Relaxed structures: La2FeCoCGe2

Films of La2FeCoCGe2 with (010) faces were cut to different thicknesses. Each has the bulk's composition, and bare surfaces. Indices refer to the conventional cell of the ordered crystal (Cm). The in-plane lattice was held at the bulk's, and all atoms relaxed.

The (010) surface of La2FeCoCGe2 (Cm), 4.0 Å film, spin-polarized, relaxed in PBEsol:
14
Lattice="8.6436 0.0009 0 -0.3272 7.1095 0 0 0 15.0124" pbc="T T F"
Ge 0.475 4.889 6.133
La 3.183 6.893 6.492
C 7.985 1.701 6.649
Ge 6.458 5.758 6.573
Fe 0.796 2.607 6.678
La 4.489 3.457 6.728
Co 6.54 0.913 7.212
Co 2.055 4.467 7.8
Fe 4.955 6.162 8.335
La 0.003 7.012 8.284
Ge 2.299 2.203 8.439
C 3.5 5.255 8.364
La 7.668 3.338 8.52
Ge 4.96 1.334 8.879

The (010) surface of La2FeCoCGe2 (Cm), 6.0 Å film, relaxed in PBEsol:
21
Lattice="8.6436 0.0009 0 -0.3272 7.1095 0 0 0 17.0249" pbc="T T F"
Ge 1.004 4.703 6.394
Ge 6.162 5.818 6.443
La 4.1 3.646 6.499
La 3.055 6.902 6.496
C 8.097 1.716 6.732
Co 6.606 0.884 7.09
Fe 0.889 2.555 7.112
Ge 4.989 1.555 8.512
Ge 2.534 1.858 8.512
La 7.375 3.549 8.512
Co 2.084 4.35 8.512
C 3.596 5.279 8.512
Fe 5.076 6.203 8.512
La -0.183 6.966 8.512
Co 6.606 0.884 9.935
Fe 0.889 2.555 9.913
C 8.097 1.716 10.293
La 4.1 3.646 10.526
La 3.055 6.902 10.529
Ge 1.004 4.703 10.63
Ge 6.162 5.818 10.582

The (010) surface of La2FeCoCGe2 (Cm), 8.0 Å film, relaxed in PBEsol:
28
Lattice="8.6436 0.0009 0 -0.3272 7.1095 0 0 0 19.0373" pbc="T T F"
Ge 1.018 4.759 6.414
Ge 6.2 5.743 6.441
C 8.151 1.662 6.476
La 4.092 3.591 6.585
La 2.942 7.052 6.61
Co 6.578 0.914 6.706
Fe 1.001 2.482 6.693
La 7.555 3.421 8.377
La 8.312 7.065 8.434
Ge 5.272 1.371 8.541
C 3.583 5.285 8.531
Fe 5.11 6.128 8.464
Ge 2.179 2.077 8.626
Co 2.019 4.441 8.562
Ge 6.337 5.632 10.411
Co 6.504 0.887 10.475
C 8.068 1.731 10.506
Ge 0.786 4.926 10.496
Fe 0.952 2.573 10.573
La 4.154 3.51 10.603
La 3.069 6.976 10.661
Co 2.092 4.468 12.331
Fe 5.16 6.037 12.344
La 7.427 3.498 12.428
La 8.577 0.036 12.452
Ge 5.504 1.205 12.623
Ge 2.042 2.188 12.596
C 3.666 5.216 12.561

The (010) surface of La2FeCoCGe2 (Cm), 10.1 Å film, relaxed in PBEsol:
35
Lattice="8.6436 0.0009 0 -0.3272 7.1095 0 0 0 21.0497" pbc="T T F"
Ge 0.982 4.773 6.421
Ge 6.188 5.762 6.446
C 8.114 1.702 6.523
La 4.156 3.553 6.567
La 2.984 7.01 6.567
Co 6.555 0.929 6.717
Fe 0.984 2.495 6.657
La 7.553 3.447 8.431
Ge 5.282 1.374 8.549
Co 2.033 4.435 8.538
C 3.603 5.27 8.483
Fe 5.13 6.117 8.512
La 8.289 7.061 8.461
Ge 2.188 2.066 8.551
Co 6.476 0.939 10.525
C 8.084 1.714 10.525
Fe 0.994 2.496 10.525
La 4.176 3.575 10.525
Ge 0.833 4.832 10.525
Ge 6.317 5.7 10.525
La 2.987 6.953 10.525
Ge 5.282 1.374 12.5
Ge 2.188 2.066 12.499
Co 2.033 4.435 12.512
Fe 5.13 6.117 12.538
La 7.553 3.447 12.619
C 3.603 5.27 12.567
La 8.289 7.061 12.588
Co 6.555 0.929 14.332
Fe 0.984 2.495 14.393
C 8.114 1.702 14.527
La 4.156 3.553 14.483
La 2.984 7.01 14.483
Ge 0.982 4.773 14.629
Ge 6.188 5.762 14.604
